Relaxed structures from a DFT study of Ga on C's site in SiC (F-43m)

They can include metastable forms, forms that only their symmetry keeps from distorting, and reference structures, such as a clean host or a free molecule. Many lattices were held, and may come from another functional.

A supercell with the defect (31 C, 1 Ga and 32 Si atoms, charge +2, net moment 3 μB), relaxed in r2SCAN:
64
Lattice="0 8.7081 0 -8.7081 0 0 0 0 8.7081" pbc="T T T"
Ga -7.62 1.089 1.089
C -3.266 1.089 1.089
C -5.403 3.306 1.098
C -1.128 3.306 1.08
C -7.62 5.443 1.089
C -3.266 5.443 1.089
C -5.403 7.581 1.08
C -1.128 7.581 1.098
Si -2.194 0 2.178
Si -4.337 2.179 2.178
Si -6.53 4.372 2.178
Si -2.206 4.383 2.19
Si -4.326 6.503 2.19
Si -0.001 6.515 2.178
Si -0.203 2.381 2.38
Si -6.328 8.506 2.38
C -5.403 1.098 3.305
C -1.128 1.08 3.305
C -7.611 3.306 3.305
C -3.268 3.27 3.269
C -5.439 5.441 3.269
C -1.093 5.445 3.269
C -7.629 7.581 3.305
C -3.264 7.617 3.269
Si -0.001 0 4.371
Si -6.53 2.179 4.371
Si -2.206 2.19 4.382
Si -4.352 4.358 4.357
Si -0.013 4.383 4.382
Si -6.519 6.503 4.383
Si -2.18 6.529 4.357
Si -4.326 8.696 4.383
C -7.62 1.089 5.443
C -3.266 1.089 5.443
C -5.439 3.27 5.441
C -1.093 3.27 5.444
C -7.62 5.443 5.443
C -3.266 5.443 5.443
C -5.439 7.617 5.444
C -1.093 7.617 5.441
Si -6.53 0 6.514
Si -4.326 2.19 6.503
Si -0.001 2.179 6.514
Si -6.519 4.383 6.503
Si -2.18 4.358 6.528
Si -4.352 6.529 6.528
Si -0.013 6.503 6.503
Si -2.206 8.696 6.503
C -5.403 1.08 7.58
C -1.128 1.098 7.58
C -7.629 3.306 7.58
C -3.264 3.27 7.616
C -5.439 5.445 7.616
C -1.093 5.441 7.616
C -7.611 7.581 7.58
C -3.268 7.617 7.616
Si -6.328 2.381 8.505
Si -0.203 8.506 8.505
Si -4.337 0 8.707
Si -2.194 2.179 8.707
Si -4.326 4.383 8.696
Si -0.001 4.372 8.707
Si -6.53 6.515 8.707
Si -2.206 6.503 8.696

A supercell with the defect (107 C, 1 Ga and 108 Si atoms, charge +2, net moment 3 μB), relaxed in r2SCAN:
216
Lattice="0 13.0622 0 -13.0622 0 0 0 0 13.0622" pbc="T T T"
Ga -11.975 1.087 1.09
C -7.615 1.088 1.089
C -3.271 1.089 1.089
C -9.752 3.31 1.096
C -5.443 3.268 1.089
C -1.135 3.312 1.081
C -11.974 5.448 1.089
C -7.603 5.46 1.093
C -3.284 5.46 1.084
C -9.794 7.62 1.089
C -5.443 7.619 1.088
C -1.092 7.62 1.089
C -11.974 9.791 1.089
C -7.602 9.779 1.084
C -3.284 9.779 1.093
C -9.75 11.927 1.081
C -1.134 11.928 1.095
C -5.443 11.971 1.089
Si -8.68 2.179 2.18
Si -4.362 2.181 2.181
Si -10.883 4.382 2.18
Si -6.525 4.36 2.18
Si -2.222 4.399 2.191
Si -8.702 6.538 2.18
Si -4.364 6.541 2.182
Si -0.004 6.539 2.181
Si -10.882 8.701 2.181
Si -6.522 8.699 2.182
Si -2.183 8.702 2.18
Si -8.663 10.84 2.191
Si -4.36 10.879 2.18
Si -0.002 10.858 2.179
Si -6.523 13.059 2.181
Si -2.204 13.06 2.179
Si -0.207 2.385 2.384
Si -10.678 12.856 2.384
C -9.75 1.096 3.312
C -5.443 1.089 3.269
C -1.134 1.082 3.311
C -11.966 3.312 3.312
C -7.615 3.269 3.269
C -3.275 3.272 3.272
C -9.793 5.448 3.269
C -5.444 5.446 3.269
C -1.095 5.452 3.272
C -11.974 7.62 3.269
C -7.616 7.619 3.269
C -3.27 7.62 3.269
C -9.791 9.788 3.272
C -5.442 9.793 3.269
C -1.092 9.792 3.269
C -11.981 11.928 3.311
C -7.611 11.967 3.272
C -3.271 11.97 3.269
Si -10.883 2.18 4.382
Si -6.524 2.181 4.36
Si -2.222 2.189 4.399
Si -8.704 4.358 4.358
Si -4.363 4.363 4.364
Si -0.014 4.399 4.399
Si -10.882 6.538 4.36
Si -6.53 6.532 4.359
Si -2.187 6.54 4.364
Si -8.699 8.699 4.364
Si -4.355 8.707 4.359
Si -0.003 8.702 4.36
Si -10.873 10.841 4.399
Si -6.522 10.876 4.364
Si -2.181 10.882 4.358
Si -8.663 13.049 4.399
Si -4.36 13.059 4.36
Si -0.002 13.06 4.381
C -11.974 1.089 5.448
C -9.793 3.269 5.448
C -5.444 3.269 5.447
C -7.619 5.444 5.444
C -3.269 5.446 5.446
C -9.794 7.619 5.447
C -5.443 7.62 5.445
C -1.092 7.62 5.447
C -7.617 9.794 5.446
C -3.267 9.796 5.444
C -5.442 11.97 5.447
C -1.092 11.97 5.448
C -7.602 1.093 5.461
C -3.284 1.085 5.461
C -1.095 3.272 5.452
C -11.969 5.46 5.461
C -11.978 9.779 5.461
C -9.791 11.967 5.452
Si -8.702 2.181 6.538
Si -4.363 2.181 6.54
Si -0.004 2.181 6.539
Si -10.882 4.36 6.538
Si -6.53 4.359 6.532
Si -2.187 4.363 6.54
Si -8.704 6.532 6.532
Si -4.357 6.534 6.534
Si -0.005 6.541 6.541
Si -10.881 8.699 6.54
Si -6.529 8.705 6.534
Si -2.182 8.707 6.532
Si -8.699 10.876 6.54
Si -4.355 10.88 6.532
Si -0.003 10.879 6.537
Si -10.882 13.059 6.539
Si -6.522 13.057 6.541
Si -2.183 13.059 6.537
C -9.794 1.089 7.62
C -5.443 1.089 7.62
C -1.092 1.089 7.62
C -11.974 3.268 7.62
C -7.616 3.269 7.62
C -3.27 3.269 7.621
C -9.794 5.446 7.62
C -5.443 5.444 7.62
C -1.092 5.446 7.621
C -11.973 7.619 7.62
C -7.618 7.62 7.62
C -3.268 7.62 7.62
C -9.794 9.793 7.621
C -5.443 9.795 7.62
C -1.092 9.793 7.619
C -11.974 11.971 7.62
C -7.616 11.97 7.621
C -3.27 11.97 7.619
Si -10.882 2.181 8.701
Si -6.522 2.181 8.699
Si -2.183 2.181 8.701
Si -8.699 4.363 8.699
Si -4.355 4.359 8.707
Si -0.003 4.36 8.702
Si -10.881 6.54 8.699
Si -6.529 6.534 8.706
Si -2.182 6.532 8.707
Si -8.704 8.707 8.707
Si -4.357 8.705 8.706
Si -0.005 8.699 8.699
Si -10.882 10.88 8.701
Si -6.53 10.88 8.707
Si -2.187 10.876 8.699
Si -8.702 13.059 8.702
Si -4.364 13.057 8.699
Si -0.004 13.059 8.7
C -11.974 1.088 9.792
C -7.603 1.085 9.78
C -3.284 1.093 9.779
C -9.791 3.272 9.788
C -5.443 3.269 9.793
C -1.092 3.269 9.792
C -7.617 5.446 9.794
C -3.267 5.444 9.796
C -11.978 5.46 9.78
C -9.794 7.62 9.793
C -5.443 7.62 9.795
C -1.092 7.619 9.793
C -11.969 9.779 9.779
C -7.619 9.796 9.796
C -3.269 9.794 9.794
C -9.793 11.97 9.792
C -5.444 11.97 9.793
C -1.095 11.967 9.788
Si -8.664 2.19 10.841
Si -10.873 4.399 10.841
Si -0.014 10.84 10.84
Si -2.222 13.049 10.84
Si -4.361 2.181 10.879
Si -0.003 2.179 10.857
Si -6.522 4.363 10.876
Si -2.181 4.358 10.881
Si -8.699 6.54 10.876
Si -4.355 6.532 10.881
Si -0.003 6.538 10.879
Si -10.882 8.701 10.879
Si -6.53 8.707 10.881
Si -2.187 8.699 10.876
Si -8.704 10.882 10.881
Si -4.363 10.876 10.876
Si -10.883 13.06 10.857
Si -6.525 13.059 10.879
C -9.752 1.081 11.929
C -1.135 1.096 11.927
C -11.981 3.31 11.929
C -11.966 11.927 11.927
C -5.443 1.089 11.971
C -7.611 3.272 11.968
C -3.271 3.269 11.97
C -5.443 5.446 11.971
C -1.092 5.448 11.97
C -9.791 5.451 11.968
C -11.974 7.62 11.971
C -7.616 7.62 11.971
C -3.27 7.619 11.971
C -9.793 9.792 11.97
C -5.444 9.793 11.971
C -1.095 9.788 11.968
C -7.615 11.97 11.97
C -3.275 11.967 11.968
Si -10.677 2.386 12.854
Si -0.206 12.856 12.855
Si -8.664 4.399 13.05
Si -6.523 2.181 13.059
Si -2.205 2.18 13.06
Si -4.361 4.36 13.059
Si -0.003 4.382 13.06
Si -10.882 6.539 13.059
Si -6.522 6.54 13.058
Si -2.183 6.538 13.059
Si -8.702 8.701 13.059
Si -4.363 8.699 13.058
Si -0.004 8.701 13.059
Si -2.222 10.841 13.05
Si -10.883 10.857 13.06
Si -6.524 10.88 13.059
Si -8.68 13.06 13.06
Si -4.362 13.059 13.059

A supercell with the defect (31 C, 1 Ga and 32 Si atoms, charge +2, net moment 3 μB), relaxed in HSE06 with r2SCAN's correction to the forces for the k-mesh:
64
Lattice="0 8.6873 0 -8.6873 0 0 0 0 8.6873" pbc="T T T"
Ga -7.602 1.087 1.087
C -3.26 1.085 1.088
C -5.391 3.298 1.097
C -1.127 3.297 1.078
C -7.603 5.429 1.088
C -3.259 5.429 1.088
C -5.392 7.561 1.078
C -1.128 7.56 1.098
Si -2.189 0 2.173
Si -4.327 2.174 2.173
Si -6.515 4.362 2.173
Si -2.201 4.374 2.183
Si -4.315 6.488 2.183
Si -0.001 6.499 2.173
Si -0.211 2.384 2.383
Si -6.305 8.477 2.383
C -5.392 1.095 3.299
C -1.128 1.075 3.3
C -7.594 3.297 3.299
C -3.261 3.261 3.263
C -5.428 5.428 3.263
C -1.091 5.43 3.263
C -7.613 7.56 3.3
C -3.258 7.597 3.263
Si -4.341 4.348 4.346
Si -2.175 6.514 4.346
Si -0.001 0 4.361
Si -6.515 2.174 4.361
Si -2.201 2.185 4.373
Si -0.012 4.374 4.372
Si -6.503 6.488 4.373
Si -4.315 8.677 4.373
C -7.603 1.085 5.431
C -3.259 1.085 5.431
C -5.428 3.261 5.43
C -1.091 3.261 5.433
C -7.604 5.429 5.431
C -3.26 5.429 5.431
C -5.428 7.597 5.433
C -1.091 7.597 5.43
Si -6.515 0 6.498
Si -4.314 2.185 6.486
Si -0.001 2.174 6.498
Si -2.174 4.348 6.512
Si -6.503 4.374 6.486
Si -4.341 6.514 6.512
Si -0.012 6.488 6.487
Si -2.201 8.677 6.487
C -5.391 1.076 7.562
C -1.127 1.095 7.564
C -7.613 3.298 7.562
C -3.258 3.261 7.6
C -5.428 5.431 7.6
C -1.091 5.428 7.6
C -7.594 7.561 7.564
C -3.261 7.597 7.6
Si -6.304 2.385 8.476
Si -0.211 8.478 8.477
Si -4.327 0 8.686
Si -2.189 2.174 8.686
Si -4.314 4.374 8.675
Si -0.001 4.362 8.686
Si -6.515 6.5 8.686
Si -2.201 6.488 8.675

A supercell with the defect (31 C, 1 Ga and 32 Si atoms, charge +2, net moment 3 μB), relaxed in PBEsol with r2SCAN's correction to the forces for the k-mesh:
64
Lattice="0 8.7165 0 -8.7165 0 0 0 0 8.7165" pbc="T T T"
Ga -7.63 1.088 1.093
C -3.27 1.089 1.091
C -5.409 3.308 1.103
C -1.133 3.31 1.08
C -7.629 5.447 1.091
C -3.271 5.447 1.091
C -5.408 7.585 1.08
C -1.132 7.586 1.103
Si -2.196 0 2.18
Si -4.341 2.181 2.18
Si -6.536 4.377 2.18
Si -2.208 4.388 2.192
Si -4.329 6.51 2.192
Si -0.001 6.522 2.18
Si -0.207 2.388 2.386
Si -6.329 8.511 2.386
C -5.408 1.101 3.312
C -1.132 1.077 3.311
C -7.617 3.31 3.312
C -3.272 3.272 3.274
C -5.446 5.446 3.274
C -1.095 5.449 3.274
C -7.641 7.586 3.311
C -3.269 7.623 3.274
Si -0.001 0 4.375
Si -6.536 2.181 4.375
Si -2.207 2.193 4.386
Si -4.355 4.362 4.361
Si -0.013 4.388 4.387
Si -6.524 6.511 4.386
Si -2.182 6.536 4.361
Si -4.329 8.705 4.387
C -7.629 1.089 5.449
C -3.271 1.09 5.45
C -5.446 3.272 5.449
C -7.628 5.447 5.45
C -3.27 5.447 5.45
C -1.095 7.623 5.448
C -1.095 3.272 5.451
C -5.446 7.623 5.451
Si -6.536 0 6.52
Si -4.33 2.194 6.509
Si -0.001 2.181 6.52
Si -6.524 4.388 6.509
Si -2.182 4.362 6.534
Si -4.355 6.536 6.534
Si -0.013 6.51 6.509
Si -2.208 8.705 6.509
C -5.409 1.077 7.588
C -1.133 1.101 7.587
C -7.641 3.308 7.588
C -3.269 3.272 7.625
C -5.446 5.448 7.625
C -1.095 5.446 7.625
C -7.617 7.585 7.587
C -3.272 7.623 7.625
Si -6.332 2.386 8.511
Si -0.207 8.511 8.509
Si -4.341 0 8.716
Si -2.196 2.181 8.716
Si -4.33 4.388 8.703
Si -0.001 4.377 8.716
Si -6.536 6.522 8.716
Si -2.207 6.511 8.703
